Relaxed structures: MoSeTe

In a sheet of MoSeTe, every Mo atom was replaced by Zr or W. Each began in the structure of MoSeTe, and the atoms and the in-plane lattice relaxed within its symmetry.

A sheet of MoSeTe, relaxed in LDA (GPAW):
3
Lattice="3.3492 0 0 -1.6746 2.9005 0 0 0 16.4979" pbc="T T F"
Te 1.675 0.967 6.529
Mo 0 1.934 8.374
Se 1.675 0.967 9.976

A sheet of MoSeTe, relaxed in TPSS (VASP):
3
Lattice="3.4112 0 0 -1.7056 2.9542 0 0 0 16.4979" pbc="T T F"
Te 1.706 0.985 6.502
Mo 0 1.969 8.375
Se 1.706 0.985 10.003

A sheet of ZrSeTe, relaxed in r2SCAN (VASP):
3
Lattice="3.8276 0 0 -1.9138 3.3148 0 0 0 16.5858" pbc="T T F"
Te 1.914 1.105 6.518
Zr 0 2.21 8.466
Se 1.914 1.105 10.022

A sheet of WSeTe, relaxed in TPSS (VASP):
3
Lattice="3.4037 0 0 -1.7019 2.9477 0 0 0 16.5063" pbc="T T F"
Te 1.702 0.983 6.502
W 0 1.965 8.376
Se 1.702 0.983 10.006

A sheet of ZrSeTe, held on the lattice of MoSeTe, relaxed in r2SCAN (VASP):
3
Lattice="3.4388 0 0 -1.7194 2.9781 0 0 0 16.4979" pbc="T T F"
Te 1.719 0.993 6.296
Zr 0 1.985 8.443
Se 1.719 0.993 10.14

A sheet of ZrSeTe, held on the lattice of MoSeTe, relaxed in PBEsol (VASP):
3
Lattice="3.3798 0 0 -1.6899 2.927 0 0 0 16.4979" pbc="T T F"
Te 1.69 0.976 6.249
Zr 0 1.951 8.448
Se 1.69 0.976 10.183
